Computed properties of SrLaPt2Ga2 (P-3m1)

This crystal was built from SrYPt2Ga2 (P-3m1) by replacing Y by La.

Method
The geometry is from r2SCAN (500 eV cutoff) under symmetry constraints. Values from the hybrid HSE06 follow a separate relaxation.

Computing times, on virtual CPUs of a shared AMD EPYC server
Method | k-points | One run
r2SCAN | 10×10×5 | 47 s on 1 CPU
r2SCAN+SOC | 10×10×5 | 1.8 min on 1 CPU
HSE06 | 8×8×4 | 52 s on 4 CPUs
One run is the wall time to compute the 6-atom cell from scratch, at fixed geometry with those k-points, plus any analysis of its bands, orbitals and charges, which differs between methods.

The plasma energy is the unscreened one, from the bands' slopes on the Fermi surface, which was sampled on a fine grid of its own, and not on the k-mesh. It is not the plasmon's energy, which is shifted by transitions between bands. Among metals that have been measured, Drude fits to optical data mostly come within 10% of such values for simple and noble metals. They are up to about 40% lower for transition metals and their compounds, and lower still for strongly correlated ones. The mean over directions is a root mean square. Spin-orbit coupling can matter with Pt: in tests on metals with 5d elements, it lowered the plasma energy by 5% typically and 17% at most. The resistivity is only the part that phonons cause in a perfect, ordered crystal, by the Boltzmann equation with harmonic phonons and no thermal expansion. In tests, half of 74 compounds measured 1.1 to 2 times r2SCAN's value, or 1.2 to 2.1 times PBEsol's, in part from their defects. A quarter measured more, carbides often several times as much, and a few about a third less than was computed. Spin-orbit coupling is left out, and can matter with Pt: in tests with Ta, W, Re, Ir and Pt, leaving it out put the resistivity 4 to 36% low. The mean over directions is the inverse of the mean conductivity, and is near a polycrystal's value. HSE06 tends to make a metal's bands too wide and its moments too large, so a GGA is often nearer to measurement.

Structure
data_SrLaPt2Ga2
_symmetry_space_group_name_H-M 'P-3m1'
_symmetry_Int_Tables_number 164
_cell_length_a 4.387
_cell_length_b 4.387
_cell_length_c 8.467
_cell_angle_alpha 90
_cell_angle_beta 90
_cell_angle_gamma 120
loop_
_atom_site_label
_atom_site_fract_x
_atom_site_fract_y
_atom_site_fract_z
Ga1 0.6667 0.3333 0.2558
Sr1 0 0 0
La1 0 0 0.5
Pt1 0.3333 0.6667 0.2706

Stability
At 0 K, r2SCAN finds no imaginary vibration in a supercell of 192 atoms, though the machine-learned potential MACE-MPA-0 finds a vibration that is very soft or unstable.

Properties
Property | r2SCAN | HSE06
Formation energy (eV/atom) | −1.004 | −1.004
Volume per atom (Å³) | 23.52 | 23.49
Resistivity from phonons at 300 K (mean over directions), in μΩ cm | 29.5 | n/a
Drude plasma energy (mean over directions), in eV | 4.62 | n/a

It has no band gap in r2SCAN. It has none in HSE06 either.